Tetragonal MgNbFeCo from first principles

This crystal was derived from MgNbCo2 (Fm-3m) by making a 2 + 2 superlattice of Co and Fe (001) planes.

Structure relaxed by PBEsol in the program VASP. Relaxed separately: the hybrid HSE06 (our DFT code) and the machine-learned potential MACE-MPA-0.

Computing times, on virtual CPUs of a shared AMD EPYC server
Method | k-points | One run
PBEsol (VASP) | 8×8×3 | not given
mBEEF (VASP) | 8×8×3 | not given
r2SCAN (our DFT code) | 8×8×3 | 82 s on 1 CPU
HSE06 (our DFT code) | 8×8×3 | 64 s on 12 CPUs
HSE03 (our DFT code) | 8×8×3 | 57 s on 12 CPUs
MACE-MPA-0 | n/a | under 1 s on 1 CPU
PBEsol+DMFT (w2dynamics) | 8×8×4 | not given
One run is the wall time to compute the 16-atom cell from scratch, at fixed geometry with those k-points, plus any analysis of its bands, orbitals and charges, which differs between methods. DMFT's k-points and times are for primitive cells, which can have fewer atoms, and one run covers its bands and all the iterations of its loop.

The properties listed below are for a state with no moment on Co or Fe. HSE06 tends to make a metal's bands too wide and its moments too large, so a GGA is often nearer to measurement. The density of states is a broadened average over interpolated bands, and can be 20% or more from the value at the Fermi level itself.

Property | PBEsol | HSE06 | MACE-MPA-0
Formation energy (eV/atom) | −0.029 | 0.342 | −0.006
Volume per atom (Å³) | 13.15 | 13.22 | 13.97
Bulk modulus (GPa) | n/a | n/a | 160
Density of states within 0.4 eV of E_F (states/eV per atom) | 0.65 | 0.16 | n/a
Shear modulus (GPa) | n/a | n/a | 77
Debye temperature from elasticity (K) | n/a | n/a | 461

It has no band gap in PBEsol, and the states at the Fermi level are mainly Co d and Fe d. It has none in HSE06 or HSE03 either. r2SCAN in our DFT code disagrees on the shear modulus, giving 99 GPa. Dynamical mean-field theory (PBEsol+DMFT in w2dynamics; U = 7.3 eV and J = 0.88 eV on Co d; U = 6.6 eV and J = 0.82 eV on Fe d; U = 3 eV and J = 0.48 eV on Nb d) describes the paramagnet at 600 K. Such results depend on U and J. The paramagnet is a Fermi liquid. It has a mass enhancement of 1.4 and no large unscreened d moment.

At 0 K, PBEsol in our DFT code finds no imaginary vibration at the zone centre.

The crystal is tetragonal (P4/mmm). Its primitive cell in extended XYZ format, in Å:
16
Lattice="4.2118 0 0 0 4.2118 0 0 0 11.8622" pbc="T T T"
Mg 0 0 11.852
Mg 0 0 5.942
Mg 2.106 2.106 2.966
Mg 2.106 2.106 8.897
Fe 2.106 0 1.458
Fe 0 2.106 4.474
Fe 0 2.106 1.458
Fe 2.106 0 4.474
Co 2.106 0 7.442
Co 0 2.106 10.351
Co 0 2.106 7.442
Co 2.106 0 10.351
Nb 2.106 2.106 0.057
Nb 2.106 2.106 5.874
Nb 0 0 2.966
Nb 0 0 8.897